Relaxed structures from a DFT study of Sr on Mg's site in MgO (Fm-3m); neutral

They can include metastable forms, forms that only their symmetry keeps from distorting, and reference structures, such as a clean host or a free molecule. Many lattices were held, and may come from another functional.

A supercell with the defect (31 Mg, 32 O and 1 Sr atoms), relaxed in r2SCAN:
64
Lattice="0 8.3859 0 -8.3859 0 0 0 0 8.3859" pbc="T T T"
O -6.116 -0.001 0
O -2.267 -0.001 0
Mg -6.249 2.135 0
O -4.192 2.125 0
Mg -2.135 2.135 0
O -8.385 2.268 0
Mg -8.385 4.192 0
O -6.259 4.192 0
Mg -4.192 4.192 0
O -2.124 4.192 0
O -8.385 6.116 0
Mg -6.249 6.249 0
Mg -2.135 6.249 0
O -4.192 6.26 0
Sr -8.385 8.385 0
Mg -4.192 8.385 0
Mg -6.249 -0.001 2.136
Mg -2.135 -0.001 2.136
O -6.291 2.093 2.094
Mg -4.192 2.099 2.1
O -2.093 2.093 2.094
Mg 0.001 2.135 2.136
Mg -6.285 4.192 2.1
O -4.192 4.192 2.104
Mg -2.099 4.192 2.1
O 0.001 4.192 2.125
Mg 0.001 6.249 2.136
O -6.291 6.291 2.094
Mg -4.192 6.285 2.1
O -2.093 6.291 2.094
O -4.192 8.385 2.125
O 0.001 8.385 2.269
O -6.259 -0.001 4.193
O -2.124 -0.001 4.193
O -8.385 2.125 4.193
Mg -6.285 2.099 4.193
O -4.192 2.103 4.193
Mg -2.099 2.099 4.193
Mg -8.385 4.192 4.193
O -6.281 4.192 4.193
Mg -4.192 4.192 4.193
O -2.103 4.192 4.193
O -8.385 6.26 4.193
Mg -6.285 6.285 4.193
O -4.192 6.281 4.193
Mg -2.099 6.285 4.193
Mg -8.385 8.385 4.193
Mg -4.192 8.385 4.193
O 0.001 8.385 6.117
Mg 0.001 6.249 6.25
Mg -6.249 -0.001 6.25
Mg -2.135 -0.001 6.25
O -6.291 2.093 6.292
Mg -4.192 2.099 6.286
O -2.093 2.093 6.292
Mg 0.001 2.135 6.25
Mg -6.285 4.192 6.286
O -4.192 4.192 6.282
Mg -2.099 4.192 6.286
O 0.001 4.192 6.26
O -6.291 6.291 6.292
Mg -4.192 6.285 6.286
O -2.093 6.291 6.292
O -4.192 8.385 6.26

A supercell with the defect (107 Mg, 108 O and 1 Sr atoms), relaxed in r2SCAN:
216
Lattice="0 12.5789 0 -12.5789 0 0 0 0 12.5789" pbc="T T T"
O -10.292 0 0
Mg -8.331 0 0
O -6.289 0 0
Mg -4.247 0 0
O -2.286 0 0
Sr 0 -0.001 0
Mg -10.438 2.14 0
O -8.361 2.119 0
Mg -6.289 2.113 0
O -4.217 2.119 0
Mg -2.14 2.14 0
O 0 2.286 0
O -10.459 4.217 0
Mg -8.373 4.206 0
O -6.289 4.204 0
Mg -4.205 4.205 0
O -2.119 4.217 0
Mg 0 4.247 0
Mg -10.465 6.289 0
O -8.374 6.289 0
Mg -6.289 6.289 0
O -4.204 6.289 0
Mg -2.113 6.289 0
O 0 6.289 0
Mg 0 8.331 0
O -10.46 8.361 0
Mg -8.373 8.373 0
O -6.289 8.375 0
Mg -4.206 8.373 0
O -2.119 8.361 0
O 0 10.291 0
Mg -10.438 10.438 0
Mg -2.14 10.438 0
O -8.361 10.459 0
Mg -6.289 10.465 0
O -4.217 10.459 0
Mg -10.438 0 2.141
O -8.361 0 2.119
Mg -6.289 0 2.113
O -4.217 0 2.119
Mg -2.14 0 2.141
O -10.482 2.097 2.097
Mg -8.375 2.101 2.101
O -6.289 2.101 2.102
Mg -4.203 2.101 2.101
O -2.096 2.097 2.097
Mg 0 2.14 2.141
Mg -10.478 4.204 2.101
O -8.383 4.196 2.101
Mg -6.289 4.197 2.101
O -4.196 4.196 2.101
Mg -2.101 4.203 2.101
O 0 4.217 2.119
O -10.477 6.289 2.101
Mg -8.381 6.289 2.101
O -6.289 6.289 2.101
Mg -4.197 6.289 2.101
O -2.101 6.289 2.101
Mg 0 6.289 2.114
Mg -10.478 8.375 2.101
O -8.383 8.383 2.101
Mg -6.289 8.382 2.101
O -4.196 8.383 2.101
Mg -2.101 8.375 2.101
O 0 8.361 2.119
Mg 0 10.438 2.141
O -10.482 10.482 2.097
Mg -8.375 10.478 2.101
O -6.289 10.477 2.101
Mg -4.203 10.478 2.101
O -2.097 10.482 2.097
O 0 0 2.287
O -10.459 0 4.217
Mg -8.373 0 4.206
O -6.289 0 4.204
Mg -4.206 0 4.206
O -2.119 0 4.218
Mg 0 0 4.248
Mg -10.478 2.101 4.204
O -8.383 2.101 4.196
Mg -6.289 2.101 4.197
O -4.196 2.101 4.196
Mg -2.101 2.101 4.204
O 0 2.119 4.218
O -10.477 4.196 4.196
Mg -8.383 4.195 4.196
O -6.289 4.195 4.196
Mg -4.195 4.195 4.196
O -2.101 4.196 4.196
Mg 0 4.206 4.206
Mg -10.477 6.289 4.197
O -8.383 6.289 4.195
Mg -6.289 6.289 4.196
O -4.195 6.289 4.195
Mg -2.101 6.289 4.197
O 0 6.289 4.204
O -10.477 8.383 4.196
Mg -8.383 8.383 4.195
O -6.289 8.383 4.195
Mg -4.195 8.383 4.195
O -2.101 8.383 4.196
Mg 0 8.373 4.206
Mg -10.478 10.478 4.204
O -8.383 10.478 4.196
Mg -6.289 10.478 4.197
O -4.196 10.478 4.196
Mg -2.101 10.478 4.204
O 0 10.459 4.218
Mg -10.465 0 6.289
O -8.374 0 6.289
Mg -6.289 0 6.289
O -4.204 0 6.289
Mg -2.113 0 6.289
O 0 0 6.289
O -10.477 2.101 6.29
Mg -8.381 2.101 6.29
O -6.289 2.101 6.29
Mg -4.197 2.101 6.29
O -2.101 2.101 6.29
Mg 0 2.113 6.29
Mg -10.477 4.197 6.29
O -8.383 4.195 6.29
Mg -6.289 4.196 6.29
O -4.195 4.195 6.29
Mg -2.101 4.197 6.29
O 0 4.204 6.29
O -10.478 6.289 6.289
Mg -8.383 6.289 6.289
O -6.289 6.289 6.289
Mg -4.196 6.289 6.289
O -2.101 6.289 6.289
Mg 0 6.289 6.289
Mg -10.477 8.382 6.289
O -8.383 8.383 6.289
Mg -6.289 8.383 6.289
O -4.195 8.383 6.289
Mg -2.101 8.381 6.289
O 0 8.374 6.289
O -10.477 10.477 6.289
Mg -8.381 10.478 6.289
O -6.289 10.478 6.289
Mg -4.197 10.477 6.289
O -2.101 10.477 6.289
Mg 0 10.465 6.289
Mg 0 0 8.331
O -10.459 0 8.361
Mg -8.373 0 8.373
O -6.289 0 8.375
Mg -4.206 -0.001 8.373
O -2.119 0 8.361
Mg -10.477 2.101 8.375
O -8.383 2.101 8.383
Mg -6.289 2.101 8.382
O -4.196 2.101 8.383
Mg -2.101 2.1 8.375
O 0 2.119 8.361
O -10.477 4.196 8.383
Mg -8.383 4.195 8.384
O -6.289 4.195 8.383
Mg -4.195 4.195 8.384
O -2.101 4.195 8.383
Mg 0 4.205 8.373
Mg -10.477 6.289 8.382
O -8.383 6.289 8.383
Mg -6.289 6.289 8.383
O -4.195 6.289 8.383
Mg -2.101 6.289 8.382
O 0 6.289 8.375
O -10.478 8.383 8.383
Mg -8.383 8.383 8.383
O -6.289 8.383 8.383
Mg -4.195 8.383 8.383
O -2.101 8.382 8.383
Mg 0 8.373 8.373
Mg -10.478 10.478 8.375
O -8.383 10.477 8.383
Mg -6.289 10.477 8.382
O -4.196 10.477 8.383
Mg -2.101 10.477 8.375
O 0 10.459 8.361
O 0 0 10.292
Mg -10.438 0 10.438
Mg -2.14 0 10.438
Mg 0 2.14 10.438
Mg 0 10.438 10.438
O -8.361 0 10.46
Mg -6.289 -0.001 10.465
O -4.217 0 10.46
O -10.482 2.096 10.482
Mg -8.375 2.101 10.478
O -6.289 2.101 10.478
Mg -4.203 2.1 10.478
O -2.097 2.096 10.482
Mg -10.477 4.203 10.478
O -8.383 4.196 10.478
Mg -6.289 4.197 10.478
O -4.196 4.195 10.478
Mg -2.101 4.203 10.478
O 0 4.217 10.46
O -10.477 6.289 10.478
Mg -8.381 6.289 10.478
O -6.289 6.289 10.478
Mg -4.197 6.289 10.478
O -2.101 6.289 10.477
Mg 0 6.289 10.465
Mg -10.478 8.375 10.478
O -8.383 8.383 10.478
Mg -6.289 8.381 10.478
O -4.196 8.382 10.477
Mg -2.101 8.375 10.478
O 0 8.361 10.46
O -10.482 10.482 10.482
Mg -8.375 10.478 10.478
O -6.289 10.477 10.477
Mg -4.203 10.477 10.478
O -2.097 10.482 10.482

A supercell with the defect (31 Mg, 32 O and 1 Sr atoms), relaxed in HSE06 with r2SCAN's correction to the forces for the k-mesh:
64
Lattice="0 8.3936 0 -8.3936 0 0 0 0 8.3936" pbc="T T T"
Mg -6.254 2.138 0
O -4.196 2.127 0
Mg -2.138 2.138 0
O -8.393 2.267 0
Mg -8.393 4.196 0
O -6.264 4.196 0
Mg -4.196 4.196 0
O -2.127 4.196 0
O -8.393 6.124 0
Mg -6.254 6.254 0
O -4.196 6.265 0
Mg -2.138 6.254 0
Sr -8.392 8.392 0
O -6.124 8.393 0
Mg -4.196 8.393 0
O -2.267 8.393 0
Mg -8.393 2.138 2.139
O -6.297 2.095 2.096
Mg -4.196 2.101 2.102
O -2.095 2.095 2.096
O -8.393 4.196 2.128
Mg -6.291 4.196 2.102
O -4.196 4.196 2.106
Mg -2.101 4.196 2.102
Mg -8.393 6.254 2.139
O -6.297 6.297 2.096
Mg -4.196 6.291 2.102
O -2.095 6.297 2.096
Mg -6.254 8.393 2.139
O -4.196 8.393 2.128
Mg -2.138 8.393 2.139
O -8.393 8.393 2.268
O -8.393 2.127 4.197
Mg -6.291 2.101 4.197
O -4.196 2.105 4.197
Mg -2.101 2.101 4.197
O -6.287 4.196 4.197
Mg -4.196 4.196 4.197
O -2.105 4.196 4.197
Mg 0.001 4.196 4.197
O -8.393 6.265 4.197
Mg -6.291 6.291 4.197
O -4.196 6.286 4.197
Mg -2.101 6.291 4.197
Mg -8.393 8.393 4.197
O -6.264 8.393 4.197
Mg -4.196 8.393 4.197
O -2.127 8.393 4.197
O -8.393 -0.001 6.125
Mg -8.393 2.138 6.255
O -6.297 2.095 6.298
Mg -4.196 2.101 6.292
O -2.095 2.095 6.298
O -8.393 4.196 6.265
Mg -6.291 4.196 6.292
O -4.196 4.196 6.287
Mg -2.101 4.196 6.292
Mg -8.393 6.254 6.255
O -6.297 6.297 6.298
Mg -4.196 6.291 6.292
O -2.095 6.297 6.298
Mg -6.254 8.393 6.255
O -4.196 8.393 6.265
Mg -2.138 8.393 6.255

A supercell with the defect (31 Mg, 32 O and 1 Sr atoms), relaxed in PBEsol with r2SCAN's correction to the forces for the k-mesh:
64
Lattice="0 8.4158 0 -8.4158 0 0 0 0 8.4158" pbc="T T T"
O -2.27 -0.001 0
Mg -6.272 2.142 0
O -4.207 2.131 0
Mg -2.142 2.142 0
O -8.415 2.27 0
Mg -8.415 4.207 0
O -6.283 4.207 0
Mg -4.207 4.207 0
O -2.131 4.207 0
O -8.415 6.144 0
Mg -6.272 6.272 0
O -4.207 6.283 0
Mg -2.142 6.272 0
Sr -8.415 8.415 0
O -6.144 8.415 0
Mg -4.207 8.415 0
Mg -2.142 -0.001 2.143
Mg -8.415 2.142 2.143
O -6.313 2.101 2.101
Mg -4.207 2.106 2.107
O -2.101 2.101 2.101
O -8.415 4.207 2.132
Mg -6.308 4.207 2.107
O -4.207 4.207 2.111
Mg -2.106 4.207 2.107
Mg -8.415 6.272 2.143
O -6.313 6.313 2.101
Mg -4.207 6.308 2.107
O -2.1 6.314 2.101
Mg -6.272 8.415 2.143
O -4.207 8.415 2.132
O -8.415 -0.001 2.271
O -8.415 2.131 4.208
Mg -6.308 2.106 4.208
O -4.207 2.11 4.208
Mg -2.106 2.106 4.208
O -6.304 4.207 4.208
Mg -4.207 4.207 4.208
O -2.11 4.207 4.208
Mg 0.001 4.207 4.208
O -8.415 6.283 4.208
Mg -6.308 6.308 4.208
O -4.207 6.304 4.208
Mg -2.106 6.308 4.208
O -6.283 8.415 4.208
Mg -4.207 8.415 4.208
O -2.131 8.415 4.208
Mg 0.001 8.415 4.208
O 0.001 8.415 6.145
Mg -8.415 2.142 6.273
O -6.313 2.1 6.314
Mg -4.207 2.106 6.309
O -2.101 2.101 6.314
O -8.415 4.207 6.284
Mg -6.308 4.207 6.309
O -4.207 4.207 6.305
Mg -2.106 4.207 6.309
Mg -8.415 6.272 6.273
O -6.313 6.313 6.314
Mg -4.207 6.308 6.309
O -2.1 6.313 6.314
Mg -6.272 8.415 6.273
O -4.207 8.415 6.284
Mg -2.142 8.415 6.273
